Crystal record: CsAu2P (I41/amd)

The starting structure is a calculated one from the Alexandria database (agm005726832).

Method
We optimised the atoms and lattice with plane-wave r2SCAN in VASP, keeping the symmetry. We then ran the hybrid HSE06 (VASP) on the result. For comparison we relaxed it with PBEsol (VASP) and the machine-learned potential MACE-MPA-0.

Computing times, on virtual CPUs of a shared Intel Xeon server
Method | k-points | One run
r2SCAN (VASP) | 7×7×7 | not given
r2SCAN (GPAW) | 7×7×7 | 5.5 min on 8 CPUs
PBEsol (VASP) | 7×7×7 | not given
rSCAN (VASP) | 7×7×7 | not given
ωB97X (VASP) | 3×3×3 | not given
HSE06 (VASP) | 6×6×6 | not given
MACE-MPA-0 | n/a | under 1 s on 1 CPU
One run is the wall time to compute the 8-atom cell from scratch, at fixed geometry with those k-points, plus any analysis of its bands, orbitals and charges, which differs between methods. HSE06 (VASP) takes its exact exchange from every second k-point along each axis. Semilocal runs correct the energies, forces and stresses of ωB97X (VASP) for a coarse k-mesh, and a single run's time leaves them out.

A machine-learned potential finds that this structure, once disturbed, distorts and gains at least 31 meV per atom. The formation energy's elemental references include orthorhombic P.

Structure
The crystal is tetragonal (I41/amd). Its primitive cell in extended XYZ format, in Å:
8
Lattice="-4.1149 4.1149 4.2755 4.1149 -4.1149 4.2755 4.1149 4.1149 -4.2755" pbc="T T T"
P 0 0 0
P 0 4.115 2.138
Cs 4.115 0 2.138
Cs 0 0 4.275
Au 0 6.172 1.069
Au 2.057 4.115 3.207
Au 0 2.057 1.069
Au -2.057 4.115 3.207

Properties
Band gap (eV): r2SCAN gives 1.17, HSE06 gives 1.64, PBEsol gives 0.93
Formation energy (eV/atom): r2SCAN gives −0.507, PBEsol gives −0.373, MACE-MPA-0 gives −0.448
Volume per atom (Å³): r2SCAN gives 36.20, PBEsol gives 35.26, MACE-MPA-0 gives 37.19

In r2SCAN the gap is indirect; the valence edge is mainly Au d, P p and Au p; the conduction edge is mainly Au p. ωB97X typically makes a semiconductor's gap 4.2 eV too wide. The hybrid ωB97X in the program VASP disagrees on the band gap, giving 5.11 eV.

Stability
At 0 K, MACE-MPA-0 finds it unstable, with imaginary vibration at the zone centre (down to 28i cm⁻¹).